Relaxed structures: CuGaTe2

In CuGaTe2, one Ga atom in 8 was replaced by Sc, Zr or Hf. All runs used one cell of 32 atoms, in which the atoms and the lattice relaxed.

Sc substituting for Ga in CuGaTe2 (I-42d), 1 in 8, relaxed in r2SCAN (VASP):
{"group": "I-4", "cell": {"a": 8.563, "c": 24.202}, "sites": [["Cu", "4e", 0, 0, 0.2494], ["Cu", "4f", 0, 0.5, 0.5033], ["Cu", "8g", 0.2468, 0.2528, 0.1237], ["Ga", "2a", 0, 0, 0], ["Ga", "2b", 0, 0, 0.5], ["Ga", "2c", 0, 0.5, 0.25], ["Ga", "8g", 0.2446, 0.2542, 0.3767], ["Sc", "2d", 0, 0.5, 0.75], ["Te", "8g", 0.0025, 0.235, 0.6834], ["Te", "8g", 0.0045, 0.7471, 0.9366], ["Te", "8g", 0.0061, 0.2453, 0.1875], ["Te", "8g", 0.0071, 0.7405, 0.44]]}

Sc substituting for Ga in CuGaTe2 (I-42d), 1 in 8, relaxed in PBEsol (VASP):
{"group": "I-4", "cell": {"a": 8.499, "c": 24.057}, "sites": [["Cu", "4e", 0, 0, 0.2497], ["Cu", "4f", 0, 0.5, 0.5032], ["Cu", "8g", 0.2469, 0.7472, 0.3761], ["Ga", "2a", 0, 0, 0], ["Ga", "2b", 0, 0, 0.5], ["Ga", "2c", 0, 0.5, 0.25], ["Ga", "8g", 0.2453, 0.2547, 0.3765], ["Sc", "2d", 0, 0.5, 0.75], ["Te", "8g", 0.0039, 0.2343, 0.6836], ["Te", "8g", 0.0065, 0.7455, 0.9365], ["Te", "8g", 0.008, 0.2435, 0.1877], ["Te", "8g", 0.0083, 0.739, 0.4399]]}

Zr substituting for Ga in CuGaTe2 (I-42d), 1 in 8, spin-polarized, relaxed in r2SCAN (VASP):
{"group": "I-4", "cell": {"a": 8.551, "c": 24.315}, "sites": [["Cu", "4e", 0, 0, 0.2491], ["Cu", "4f", 0, 0.5, 0.5038], ["Cu", "8g", 0.2458, 0.2522, 0.1231], ["Ga", "2a", 0, 0, 0], ["Ga", "2b", 0, 0, 0.5], ["Ga", "2c", 0, 0.5, 0.25], ["Ga", "8g", 0.2428, 0.2546, 0.377], ["Te", "8g", 0.0036, 0.2345, 0.683], ["Te", "8g", 0.0037, 0.7476, 0.9366], ["Te", "8g", 0.0064, 0.2456, 0.1875], ["Te", "8g", 0.0086, 0.7399, 0.4405], ["Zr", "2d", 0, 0.5, 0.75]]}

Zr substituting for Ga in CuGaTe2 (I-42d), 1 in 8, spin-polarized, relaxed in PBEsol (VASP):
{"group": "I-4", "cell": {"a": 8.49, "c": 24.156}, "sites": [["Cu", "4e", 0, 0, 0.249], ["Cu", "4f", 0, 0.5, 0.5035], ["Cu", "8g", 0.2463, 0.2518, 0.1236], ["Ga", "2a", 0, 0, 0], ["Ga", "2b", 0, 0, 0.5], ["Ga", "2c", 0, 0.5, 0.25], ["Ga", "8g", 0.2433, 0.255, 0.3769], ["Te", "8g", 0.0051, 0.2341, 0.6837], ["Te", "8g", 0.0058, 0.7457, 0.9366], ["Te", "8g", 0.0081, 0.244, 0.1877], ["Te", "8g", 0.0107, 0.7388, 0.4402], ["Zr", "2d", 0, 0.5, 0.75]]}

Hf substituting for Ga in CuGaTe2 (I-42d), 1 in 8, spin-polarized, relaxed in r2SCAN (VASP):
{"group": "I-4", "cell": {"a": 8.551, "c": 24.278}, "sites": [["Cu", "4e", 0, 0, 0.2487], ["Cu", "4f", 0, 0.5, 0.5031], ["Cu", "8g", 0.2465, 0.2509, 0.1235], ["Ga", "2a", 0, 0, 0], ["Ga", "2b", 0, 0, 0.5], ["Ga", "2c", 0, 0.5, 0.25], ["Ga", "8g", 0.2434, 0.2541, 0.3769], ["Hf", "2d", 0, 0.5, 0.75], ["Te", "8g", 0.0038, 0.2371, 0.6844], ["Te", "8g", 0.0039, 0.747, 0.9368], ["Te", "8g", 0.0063, 0.2457, 0.1875], ["Te", "8g", 0.0093, 0.7409, 0.44]]}

Hf substituting for Ga in CuGaTe2 (I-42d), 1 in 8, spin-polarized, relaxed in PBEsol (VASP):
{"group": "I-4", "cell": {"a": 8.491, "c": 24.125}, "sites": [["Cu", "4e", 0, 0, 0.2486], ["Cu", "4f", 0, 0.5, 0.5029], ["Cu", "8g", 0.2469, 0.2511, 0.1239], ["Ga", "2a", 0, 0, 0], ["Ga", "2b", 0, 0, 0.5], ["Ga", "2c", 0, 0.5, 0.25], ["Ga", "8g", 0.244, 0.2544, 0.3769], ["Hf", "2d", 0, 0.5, 0.75], ["Te", "8g", 0.0053, 0.236, 0.6849], ["Te", "8g", 0.0063, 0.7451, 0.9368], ["Te", "8g", 0.008, 0.2441, 0.1876], ["Te", "8g", 0.0112, 0.7396, 0.4399]]}
